Na2AuCoO4 (Cm)

The starting structure is a calculated one from the Open Quantum Materials Database.

Method
HSE06: hybrid DFT (our DFT code), gave the structure
r2SCAN: meta-GGA DFT (our DFT code), relaxed for itself
AM05+U: plane-wave DFT (VASP; U = 3.32 eV on Co d), at the HSE06 geometry

Computing times, on virtual CPUs of a shared AMD EPYC server
Method | k-points | One run
HSE06 (our DFT code) | 2×2×2 | 2.1 min on 1 CPU
r2SCAN (our DFT code) | 5×4×4 | 2.3 min on 2 CPUs
AM05+U (VASP) | 5×4×4 | not given
OFR2 (VASP) | 5×4×4 | not given
r2SCAN+rVV10 (our DFT code) | 5×4×4 | 56 s on 2 CPUs
HSE12s (our DFT code) | 3×3×3 | 2.5 min on 2 CPUs
One run is the wall time to compute the 16-atom cell from scratch, at fixed geometry with those k-points, plus any analysis of its bands, orbitals and charges, which differs between methods. Semilocal runs correct the energies, forces and stresses of HSE06 (our DFT code) and HSE12s (our DFT code) for a coarse k-mesh, and a single run's time leaves them out.

To within 0.02 Å, the relaxed crystal has the higher symmetry Amm2. In a test of crystals so near a higher symmetry, about one in twenty had stopped over 1 meV per atom short of its minimum. The HSE06 k-mesh is coarse, which can put its gap about 0.1 eV off. Bulk Na2AuCoO4 was computed with one antiparallel order, which can lower its symmetry. At its relaxed geometry under PBEsol, the parallel order ends about 15 meV per magnetic atom higher, and no other order was tried.

Properties
Method | Band gap (eV) | Formation energy (eV/atom) | Volume per atom (Å³)
HSE06 | 3.71 | −1.081 | 14.34
r2SCAN | 1.53 | −1.158 | 13.83
AM05+U | 2.02 | n/a | n/a

PBEsol in our DFT code disagrees on the band gap, giving 0.53 eV. Local-orbital WC in the program SIESTA disagrees on the band gap, giving 0.56 eV. PBEsol+DMFT in the program w2dynamics has no result, as its Monte Carlo chains stayed in different states.

Stability
At 0 K, HSE06 finds no imaginary vibration at the zone centre.

Structure
data_Na2AuCoO4
_symmetry_space_group_name_H-M 'Cm'
_symmetry_Int_Tables_number 8
_cell_length_a 7.347
_cell_length_b 11.283
_cell_length_c 5.833
_cell_angle_alpha 90
_cell_angle_beta 108.35
_cell_angle_gamma 90
loop_
_atom_site_label
_atom_site_fract_x
_atom_site_fract_y
_atom_site_fract_z
O1 0.2995 0.3868 0.1978
O2 0.2995 0.1131 0.1978
O3 0.4141 0.3818 0.6565
O4 0.414 0.1182 0.6565
Na1 0.9996 0 0.9982
Na2 0.2152 0.25 0.8609
Co1 0.858 0 0.4318
Au1 0.3555 0.25 0.4221
Na3 0.4996 0 0.9983
Co2 0.3579 0 0.4318